Relaxed structures: HfZrS4

Films of HfZrS4 with (010) faces were cut to different thicknesses. Each has the bulk's composition, and bare surfaces. Indices refer to the conventional cell of the ordered crystal (P21/m). The in-plane lattice was held at the bulk's, and all atoms relaxed.

The (010) surface of HfZrS4 (P21/m), 3.8 Å film, relaxed in PBEsol (GPAW):
12
Lattice="10.0562 -0.0114 0 -2.0166 6.1923 0 0 0 14.8756" pbc="T T F"
S 0.539 5.921 5.716
S 5.6 5.953 5.747
S 0.181 2.127 6.799
S 5.246 2.12 6.841
Zr 2.668 1.642 7.278
Hf 7.702 1.671 7.305
Hf 0.338 4.51 7.571
Zr 5.372 4.539 7.597
S 2.794 4.061 8.034
S 7.859 4.054 8.076
S 2.439 0.228 9.129
S 7.5 0.26 9.159

The (010) surface of HfZrS4 (P21/m), 5.6 Å film, relaxed in PBEsol (GPAW):
18
Lattice="10.0562 -0.0114 0 -2.0166 6.1923 0 0 0 16.7512" pbc="T T F"
S 4.684 5.785 6.215
S -0.444 5.814 6.282
S 0.069 2.587 6.442
S 5.15 2.531 6.468
Zr 2.694 1.72 6.663
Hf 7.714 1.736 6.678
S 3.737 0.336 8.376
S 8.76 0.379 8.376
S 2.546 3.591 8.376
S 7.592 3.617 8.376
Hf 0.116 4.523 8.376
Zr 5.154 4.554 8.376
Zr 2.694 1.72 10.088
Hf 7.714 1.736 10.073
S 5.15 2.531 10.284
S 0.069 2.587 10.309
S -0.444 5.814 10.469
S 4.684 5.785 10.536

The (010) surface of HfZrS4 (P21/m), 7.5 Å film, relaxed in PBEsol (GPAW):
24
Lattice="10.0562 -0.0114 0 -2.0166 6.1923 0 0 0 18.6268" pbc="T T F"
S 0.167 5.633 6.006
S 5.279 5.634 5.975
S 0.403 2.288 6.516
S 5.492 2.254 6.528
Zr 3.108 1.531 6.859
Hf 8.116 1.546 6.884
Hf 0.378 4.4 8.074
Zr 5.405 4.417 8.067
S 2.807 3.524 8.345
S 7.844 3.522 8.38
S 3.8 0.295 8.759
S 8.815 0.308 8.775
S -0.775 5.873 9.852
S 4.239 5.886 9.868
S 0.196 2.658 10.247
S 5.233 2.657 10.282
Zr 2.634 1.764 10.56
Hf 7.662 1.781 10.553
Hf -0.076 4.635 11.742
Zr 4.932 4.65 11.768
S 2.548 3.927 12.099
S 7.637 3.893 12.111
S 7.873 0.548 12.621
S 2.761 0.546 12.652
